Relaxed structures: Ba2InTe4

In Ba2InTe4, one Ba atom in 8 (11-fold site) was replaced by Y or La. All runs used one cell of 28 atoms, in which the atoms and the lattice relaxed.

Ba2InTe4 (P21/m), relaxed in HSE06:
{"group": "P2_1/m", "cell": {"a": 8.385, "b": 6.755, "c": 9.979, "beta": 107.44}, "sites": [["Ba", "2e", 0.2389, 0.75, 0.4375], ["Ba", "2e", 0.2506, 0.75, 0.9348], ["In", "2e", 0.2327, 0.25, 0.1833], ["Te", "2e", 0.0763, 0.25, 0.3883], ["Te", "2e", 0.0781, 0.25, 0.9001], ["Te", "4f", 0.4928, 0.0141, 0.7437]]}

Y substituting for Ba (11-fold site) in Ba2InTe4 (P21/m), 1 in 8, relaxed in r2SCAN:
28
Lattice="-8.2047 7.0379 -0.0122 -8.2047 -7.0379 -0.0122 5.2977 0 9.3149" pbc="T T T"
Ba -10.402 1.727 0.542
Ba -2.198 1.792 0.554
Te -8.847 5.278 0.843
Te -9.015 -1.759 0.94
In -6.786 -5.346 1.696
In -6.786 1.828 1.696
Te -12.954 -0.321 2.227
Te -4.75 3.84 2.239
Te -4.732 -3.605 2.347
Te -4.732 0.086 2.347
Te -0.477 1.745 3.673
Te -8.681 1.774 3.661
Ba -7.386 -1.759 4.085
Ba -7.583 5.278 4.141
Ba -3.614 -5.276 5.25
Ba -3.614 1.757 5.25
Te -2.556 -1.759 5.705
Te -10.468 -1.759 5.788
Te 1.906 0.206 6.916
Te -6.298 3.312 6.904
Te -6.657 -3.525 7.135
Te -6.657 0.006 7.135
In -4.447 5.278 7.533
In -4.527 -1.759 7.631
Te -1.871 -5.536 8.308
Te -1.871 2.017 8.308
Y -9.007 -1.759 8.524
Ba -0.554 -1.759 8.689

Y substituting for Ba (11-fold site) in Ba2InTe4 (P21/m), 1 in 8, relaxed in PBEsol:
28
Lattice="-8.0469 6.8443 -0.0032 -8.0469 -6.8443 -0.0032 5.1858 0 9.1398" pbc="T T T"
Ba -10.196 1.703 0.569
Ba -2.149 1.719 0.572
Te -8.749 5.133 0.933
Te -8.86 -1.711 0.969
In -6.65 -5.06 1.66
In -6.65 1.638 1.66
Te -12.722 -0.17 2.152
Te -4.675 3.592 2.155
Te -4.578 -3.311 2.307
Te -4.578 -0.111 2.307
Te -8.513 1.693 3.659
Te -0.466 1.729 3.662
Ba -7.282 -1.711 4.022
Ba -7.305 5.133 4.016
Ba -3.591 -5.15 5.103
Ba -3.591 1.727 5.103
Te -2.459 -1.711 5.496
Te -10.243 -1.711 5.753
Te 1.787 0.235 6.788
Te -6.26 3.187 6.784
Te -6.558 -3.404 7.005
Te -6.558 -0.018 7.005
In -4.373 5.133 7.44
In -4.352 -1.711 7.462
Te -1.861 -5.408 8.11
Te -1.861 1.986 8.11
Ba -0.596 -1.711 8.485
Y -8.821 -1.711 8.583

Y substituting for Ba (11-fold site) in Ba2InTe4 (P21/m), 1 in 8, relaxed in HSE06:
28
Lattice="-8.202 6.9966 -0.0086 -8.202 -6.9966 -0.0086 5.2918 0 9.3095" pbc="T T T"
Ba -10.4 1.721 0.546
Ba -2.198 1.778 0.554
Te -8.838 5.247 0.847
Te -8.993 -1.749 0.935
In -6.796 -5.326 1.688
In -6.796 1.827 1.688
Te -12.947 -0.334 2.236
Te -4.745 3.833 2.244
Te -4.742 -3.605 2.345
Te -4.742 0.106 2.345
Te -0.477 1.728 3.663
Te -8.679 1.77 3.654
Ba -7.374 -1.749 4.093
Ba -7.583 5.247 4.153
Ba -3.608 -5.251 5.244
Ba -3.608 1.753 5.244
Te -2.563 -1.749 5.718
Te -10.466 -1.749 5.788
Te 1.913 0.213 6.916
Te -6.289 3.285 6.907
Te -6.671 -3.502 7.148
Te -6.671 0.004 7.148
In -4.436 5.247 7.534
In -4.534 -1.749 7.634
Te -1.879 -5.54 8.303
Te -1.879 2.042 8.303
Y -9.023 -1.749 8.526
Ba -0.548 -1.749 8.688

La substituting for Ba (11-fold site) in Ba2InTe4 (P21/m), 1 in 8, relaxed in r2SCAN:
28
Lattice="-8.2158 7.0171 -0.005 -8.2158 -7.0171 -0.005 5.2967 0 9.3495" pbc="T T T"
Ba -10.445 1.744 0.587
Ba -2.229 1.764 0.592
Te -9.075 -1.754 0.936
Te -9.03 5.263 0.915
In -6.762 -5.228 1.726
In -6.762 1.719 1.726
Te -13.013 -0.176 2.258
Te -4.797 3.685 2.263
Te -4.738 -3.417 2.376
Te -4.738 -0.092 2.376
Te -8.699 1.748 3.669
Te -0.484 1.76 3.674
Ba -7.493 -1.754 4.073
Ba -7.517 5.263 4.109
Ba -3.625 -5.258 5.241
Ba -3.625 1.75 5.241
Te -2.48 -1.754 5.691
Te -10.535 -1.754 5.842
Te 1.869 0.203 6.94
Te -6.347 3.306 6.935
Te -6.547 -3.51 7.068
Te -6.547 0.002 7.068
In -4.412 -1.754 7.629
In -4.462 5.263 7.596
Te -1.912 -5.448 8.371
Te -1.912 1.939 8.371
Ba -0.594 -1.754 8.712
La -8.978 -1.754 8.769

La substituting for Ba (11-fold site) in Ba2InTe4 (P21/m), 1 in 8, relaxed in PBEsol:
28
Lattice="-8.0592 6.8571 -0.0026 -8.0592 -6.8571 -0.0026 5.193 0 9.1724" pbc="T T T"
Ba -10.23 1.709 0.572
Ba -2.171 1.719 0.575
Te -8.914 -1.714 0.968
Te -8.86 5.143 0.967
In -6.656 -5.084 1.684
In -6.656 1.656 1.684
Te -12.726 -0.149 2.221
Te -4.667 3.578 2.224
Te -4.6 -3.308 2.326
Te -4.6 -0.12 2.326
Te -8.545 1.705 3.659
Te -0.485 1.724 3.661
Ba -7.315 -1.714 4.01
Ba -7.319 5.143 4.033
Ba -3.61 -5.14 5.138
Ba -3.61 1.712 5.138
Te -2.423 -1.714 5.52
Te -10.312 -1.714 5.701
Te 1.783 0.199 6.817
Te -6.277 3.23 6.814
Te -6.467 -3.452 6.937
Te -6.467 0.023 6.937
In -4.322 -1.714 7.478
In -4.354 5.143 7.474
Te -1.871 -5.339 8.155
Te -1.871 1.91 8.155
Ba -0.614 -1.714 8.54
La -8.795 -1.714 8.628

La substituting for Ba (11-fold site) in Ba2InTe4 (P21/m), 1 in 8, relaxed in HSE06:
28
Lattice="-8.2086 6.9661 0.0016 -8.2086 -6.9661 0.0016 5.2845 0 9.3433" pbc="T T T"
Ba -10.435 1.733 0.591
Ba -2.227 1.75 0.59
Te -9.039 -1.742 0.937
Te -9.016 5.225 0.918
In -6.774 -5.201 1.724
In -6.774 1.718 1.724
Te -13.001 -0.205 2.267
Te -4.793 3.688 2.266
Te -4.742 -3.422 2.376
Te -4.742 -0.061 2.376
Te -8.697 1.739 3.667
Te -0.488 1.744 3.666
Ba -7.471 -1.742 4.084
Ba -7.523 5.225 4.128
Ba -3.625 -5.226 5.244
Ba -3.625 1.743 5.244
Te -2.493 -1.742 5.704
Te -10.525 -1.742 5.848
Te 1.873 0.213 6.937
Te -6.335 3.27 6.939
Te -6.562 -3.479 7.084
Te -6.562 -0.004 7.084
In -4.419 -1.742 7.639
In -4.455 5.225 7.596
Te -1.92 -5.435 8.372
Te -1.92 1.952 8.372
Ba -0.584 -1.742 8.709
La -8.986 -1.742 8.763
